Crystal record: HfAuCl6 (P-1)

This crystal was built from ZrAuF6 (P-1) by replacing F by Cl, then replacing Zr by Hf.

The geometry is from r2SCAN+D3(BJ) (our DFT code, 500 eV cutoff) under symmetry constraints. Values from the hybrid HSE06+D3(BJ) (our DFT code) and rVV10 (our DFT code) follow a separate relaxation.

Computing times, on virtual CPUs of a shared AMD EPYC server
Method | k-points | One run
r2SCAN+D3(BJ) (our DFT code) | 8×7×7 | 1.7 min on 2 CPUs
rVV10 (our DFT code) | 8×7×7 | 2.6 min on 1 CPU
r2SCAN (our DFT code) | 8×7×7 | 1.8 min on 2 CPUs
MS0 (VASP) | 8×7×7 | not given
HSE06+D3(BJ) (our DFT code) | 7×6×6 | 56 s on 8 CPUs
One run is the wall time to compute the 8-atom cell from scratch, at fixed geometry with those k-points, plus any analysis of its bands, orbitals and charges, which differs between methods.

HSE06+D3(BJ) (our DFT code): In tests on layered crystals, this functional made a layer's own lattice about 1% too small, and put the layers about 3% too close. HSE06+D3(BJ) tends to make a metal's bands too wide and its moments too large, so a GGA is often nearer to measurement. The density of states is a broadened average over interpolated bands, and can be 20% or more from the value at the Fermi level itself.

Formation energy (eV/atom): r2SCAN+D3(BJ) gives −1.415, HSE06+D3(BJ) gives −1.275, rVV10 gives −1.349
Volume per atom (Å³): r2SCAN+D3(BJ) gives 24.93, HSE06+D3(BJ) gives 24.49, rVV10 gives 25.16
Bulk modulus (GPa): rVV10 gives 26
Density of states at E_F (states/eV per atom): r2SCAN+D3(BJ) gives 0.58, HSE06+D3(BJ) gives 0.54, rVV10 gives 0.60
Shear modulus (GPa): rVV10 gives 12
Highest phonon at Γ (cm⁻¹): r2SCAN+D3(BJ) gives 352, rVV10 gives 334

It has no band gap in r2SCAN+D3(BJ), and the states at the Fermi level are mainly Cl p and Au d. It has none in HSE06+D3(BJ) either. BEEF-vdW in the program VASP has no result, as its relaxation didn't settle in 14 steps.

At 0 K, r2SCAN+D3(BJ) finds no imaginary vibration at the zone centre.

Triclinic, P-1 (No. 2), with a = 5.974 Å, b = 6.455 Å, c = 6.581 Å, α = 115.6°, β = 90.1°, γ = 116.2°
Cl 2i (0.088, 0.826, 0.235), 2i (0.758, 0.175, 0.257), 2i (0.468, 0.578, 0.284)
Hf 1f (1/2, 0, 1/2)
Au 1a (0, 0, 0)